Ag2Pd3Zn (P4/mmm)

Ag2Pd3Zn was modelled from Mg2Pd3Zn (P4/mmm) by replacing Mg by Ag.

How was it computed?
We optimised the atoms and lattice with plane-wave r2SCAN, keeping the symmetry. For comparison we relaxed it with the hybrid HSE06.

Computing times, on virtual CPUs of a shared AMD EPYC server
Method | k-points | One run
r2SCAN | 12×12×4 | 53 s on 1 CPU
r2SCAN+rVV10 | 12×12×4 | 29 s on 1 CPU
HSE06 | 10×10×3 | 29 s on 4 CPUs
One run is the wall time to compute the 6-atom cell from scratch, at fixed geometry with those k-points, plus any analysis of its bands, orbitals and charges, which differs between methods.

The plasma energy is the unscreened one, from the bands' slopes on the Fermi surface, which was sampled on a fine grid of its own, and not on the k-mesh. It is not the plasmon's energy, which is shifted by transitions between bands. Among metals that have been measured, Drude fits to optical data mostly come within 10% of such values for simple and noble metals. They are up to about 40% lower for transition metals and their compounds, and lower still for strongly correlated ones. The mean over directions is a root mean square. The resistivity is only the part that phonons cause in a perfect, ordered crystal, by the Boltzmann equation with harmonic phonons and no thermal expansion. In tests, half of 74 compounds measured 1.1 to 2 times r2SCAN's value, or 1.2 to 2.1 times PBEsol's, in part from their defects. A quarter measured more, carbides often several times as much, and a few about a third less than was computed. The mean over directions is the inverse of the mean conductivity, and is near a polycrystal's value. HSE06 tends to make a metal's bands too wide and its moments too large, so a GGA is often nearer to measurement.

Where are the atoms?
The crystal is tetragonal (P4/mmm). Its primitive cell in extended XYZ format, in Å:
6
Lattice="2.9382 0 0 0 2.9382 0 0 0 10.666" pbc="T T T"
Ag 0 0 1.868
Ag 0 0 8.798
Zn 0 0 5.333
Pd 1.469 1.469 0
Pd 1.469 1.469 3.797
Pd 1.469 1.469 6.869

What is known of its stability?
At 0 K, r2SCAN finds no imaginary vibration in a supercell of 192 atoms.

What does the calculation predict?
Formation energy (eV/atom): r2SCAN gives −0.279, HSE06 gives −0.366
Volume per atom (Å³): r2SCAN gives 15.35, HSE06 gives 15.58
Resistivity from phonons at 300 K (mean over directions), in μΩ cm: r2SCAN gives 2.72
Drude plasma energy (mean over directions), in eV: r2SCAN gives 6.42

It has no band gap in r2SCAN. It has none in HSE06 either.